Relaxed structures: Ag4CuIn

One point defect at a time was put into Ag4CuIn: Cu vacancy; Ag vacancy (12-fold site). The perfect cell has 24 atoms. Its lattice was held, and the atoms relaxed.

A neutral Cu vacancy in Ag4CuIn (P4/mmm), 24-atom cell, relaxed in r2SCAN:
{"group": "I4/mmm", "cell": {"a": 6.021, "c": 22.802}, "sites": [["Ag", "4e", 0, 0, 0.1558], ["Ag", "4e", 0, 0, 0.3459], ["Ag", "8g", 0, 0.5, 0.1539], ["Ag", "16m", 0.2444, 0.2444, 0.0676], ["Cu", "2b", 0, 0, 0.5], ["Cu", "4c", 0, 0.5, 0], ["In", "8f", 0.25, 0.25, 0.25]]}

A neutral Cu vacancy in Ag4CuIn (P4/mmm), 24-atom cell, relaxed in PBEsol:
{"group": "I4/mmm", "cell": {"a": 5.97, "c": 22.447}, "sites": [["Ag", "4e", 0, 0, 0.1565], ["Ag", "4e", 0, 0, 0.3459], ["Ag", "8g", 0, 0.5, 0.1545], ["Ag", "16m", 0.244, 0.244, 0.068], ["Cu", "2b", 0, 0, 0.5], ["Cu", "4c", 0, 0.5, 0], ["In", "8f", 0.25, 0.25, 0.25]]}

A neutral Cu vacancy in Ag4CuIn (P4/mmm), 24-atom cell, relaxed in r2SCAN+D3(BJ):
{"group": "I4/mmm", "cell": {"a": 5.973, "c": 22.594}, "sites": [["Ag", "4e", 0, 0, 0.1564], ["Ag", "4e", 0, 0, 0.3459], ["Ag", "8g", 0, 0.5, 0.1543], ["Ag", "16m", 0.2437, 0.2437, 0.0677], ["Cu", "2b", 0, 0, 0.5], ["Cu", "4c", 0, 0.5, 0], ["In", "8f", 0.25, 0.25, 0.25]]}

A neutral Ag vacancy (12-fold site) in Ag4CuIn (P4/mmm), 24-atom cell, relaxed in r2SCAN:
{"group": "I4mm", "cell": {"a": 6.021, "c": 22.802}, "sites": [["Ag", "2a", 0, 0, 0.3439], ["Ag", "2a", 0, 0, 0.6556], ["Ag", "2a", 0, 0, 0.8409], ["Ag", "4b", 0, 0.5, 0.1562], ["Ag", "4b", 0, 0.5, 0.3441], ["Ag", "8c", 0.2467, 0.2467, 0.0719], ["Ag", "8c", 0.2498, 0.2498, 0.9302], ["Cu", "2a", 0, 0, 0.0003], ["Cu", "2a", 0, 0, 0.5012], ["Cu", "4b", 0, 0.5, 0.0017], ["In", "8c", 0.2468, 0.2468, 0.2473]]}

A neutral Ag vacancy (12-fold site) in Ag4CuIn (P4/mmm), 24-atom cell, relaxed in PBEsol:
{"group": "I4mm", "cell": {"a": 5.97, "c": 22.447}, "sites": [["Ag", "2a", 0, 0, 0.3429], ["Ag", "2a", 0, 0, 0.6559], ["Ag", "2a", 0, 0, 0.8409], ["Ag", "4b", 0, 0.5, 0.1568], ["Ag", "4b", 0, 0.5, 0.3436], ["Ag", "8c", 0.2461, 0.2461, 0.0725], ["Ag", "8c", 0.2496, 0.2496, 0.4297], ["Cu", "2a", 0, 0, 0.5017], ["Cu", "2a", 0, 0, 0], ["Cu", "4b", 0, 0.5, 0.0017], ["In", "8c", 0.2469, 0.2469, 0.2473]]}

A neutral Ag vacancy (12-fold site) in Ag4CuIn (P4/mmm), 24-atom cell, relaxed in r2SCAN+D3(BJ):
{"group": "I4mm", "cell": {"a": 5.973, "c": 22.594}, "sites": [["Ag", "2a", 0, 0, 0.3432], ["Ag", "2a", 0, 0, 0.6558], ["Ag", "2a", 0, 0, 0.8407], ["Ag", "4b", 0, 0.5, 0.1566], ["Ag", "4b", 0, 0.5, 0.3436], ["Ag", "8c", 0.2458, 0.2458, 0.0724], ["Ag", "8c", 0.2498, 0.2498, 0.4299], ["Cu", "2a", 0, 0, 0.0001], ["Cu", "2a", 0, 0, 0.5017], ["Cu", "4b", 0, 0.5, 0.0018], ["In", "8c", 0.2466, 0.2466, 0.2471]]}
